Relaxed structures: MoTe2

In a sheet of MoTe2, a fraction x of the Te atoms was replaced by Se. Every composition used one cell of 6 atoms with 4 of these sites, and the atoms and the in-plane lattice relaxed.

A sheet of MoTe2, relaxed in PBEsol (VASP):
6
Lattice="6.3229 0 0 0 3.3695 0 0 0 17.1072" pbc="T T F"
Te 5.836 0.842 6.496
Te 2.735 2.527 7.07
Mo 5.169 2.527 8.469
Mo 1.154 0.842 8.638
Te 3.588 0.842 10.037
Te 0.487 2.527 10.611

A sheet of MoTeSe, relaxed in PBEsol (VASP):
6
Lattice="6.2747 0 0 0 3.2319 0 0 0 16.9545" pbc="T T F"
Se 5.801 0.808 6.623
Te 2.738 2.424 6.919
Mo 5.145 2.424 8.393
Mo 1.13 0.808 8.562
Te 3.536 0.808 10.035
Se 0.474 2.424 10.331

A sheet of Mo2TeSe3, relaxed in PBEsol (VASP):
6
Lattice="6.0519 0 0 0 3.2621 0 0 0 16.8811" pbc="T T F"
Se 5.568 0.816 6.525
Se 2.593 2.447 7.082
Mo 4.942 2.447 8.298
Mo 1.128 0.816 8.479
Te 3.445 0.816 10.017
Se 0.48 2.447 10.242

A sheet of MoSe2, relaxed in PBEsol (VASP):
6
Lattice="5.897 0 0 0 3.2295 0 0 0 16.8077" pbc="T T F"
Se 5.412 0.807 6.54
Se 2.512 2.422 7.003
Mo 4.77 2.422 8.326
Mo 1.127 0.807 8.481
Se 3.385 0.807 9.804
Se 0.485 2.422 10.268
